Crystal record: Cd2Zn2SSe3 (P3m1)

The starting structure is that of CdSe (P6_3mc), with 1/2 of the Cd replaced by Zn and 1/4 of the Se replaced by S in one ordered arrangement.

Method
Our DFT code relaxed the cell in r2SCAN, with our DFT code's soft PAW datasets, plane waves to 500 eV, Gaussian smearing of 0.02 eV. That geometry also served for the hybrid HSE06 (VASP).

Computing times, on virtual CPUs of a shared AMD EPYC server
Method | k-points | One run
r2SCAN (our DFT code) | 7×7×2 | 64 s on 1 CPU
MS2 (GPAW) | 7×7×2 | not given
TASK (VASP) | 7×7×2 | not given
M05-2X (VASP) | 4×4×1 | not given
HSE06 (VASP) | 5×5×2 | not given
One run is the wall time to compute the 8-atom cell from scratch, at fixed geometry with those k-points, plus any analysis of its bands, orbitals and charges, which differs between methods. Semilocal runs correct the energies, forces and stresses of HSE06 (VASP) for a coarse k-mesh, and a single run's time leaves them out.

The formation energy's elemental references include the S8 molecule. For the thermal conductivity, force constants were fitted to randomly displaced supercells, with k-meshes of their own, for the phonons' Boltzmann equation with three-phonon, four-phonon and isotope scattering. The crystal is perfect, ordered and at its 0 K volume, and conduction and scattering by electrons are left out. With r2SCAN or PBEsol, half of about 90 measured crystals came within a fifth and nine in ten within a factor of 2, not counting the softest and most anharmonic, for which no value is given. A random alloy can conduct several times less than an ordered one, and tens of times less if its masses differ widely. A learned potential lacks long-range dipole forces, and is typically 10 to 25% from DFT. The HSE06 k-mesh is coarse, which can put its gap about 0.05 eV off.

Properties
Property | Method and value
Band gap (eV) | r2SCAN gives 1.38, HSE06 gives 1.89
Formation energy (eV/atom) | r2SCAN gives −0.806
Volume per atom (Å³) | r2SCAN gives 24.87
Mean lattice thermal conductivity at 300 K (W/(m K)) | r2SCAN gives 5.71

In r2SCAN the gap is direct; the valence edge is mainly Se p; the conduction edge is mainly Cd s, Zn s and Se s. M05-2X typically makes a semiconductor's gap 2.1 eV too wide. The hybrid M05-2X in the program VASP disagrees on the band gap, giving 4.28 eV. LDA in the program Quantum ESPRESSO disagrees on the band gap, giving 0.57 eV.

Stability
At 0 K, r2SCAN finds no imaginary vibration at the zone centre.

Structure
The crystal is trigonal (P3m1). Its primitive cell in JSON:
{"lattice_angstrom": [[4.1112, 0.0, 0.0], [-2.0556, 3.5604, 0.0], [0.0, 0.0, 13.5898]], "species": ["S", "Zn", "Zn", "Se", "Se", "Se", "Cd", "Cd"], "fractional": [[0.0, 0.0, 0.9206], [0.6667, 0.3333, 0.511], [0.0, 0.0, 0.7491], [0.0, 0.0, 0.4539], [0.6667, 0.3333, 0.18], [0.6667, 0.3333, 0.6919], [0.0, 0.0, 0.2595], [0.6667, 0.3333, 0.9857]]}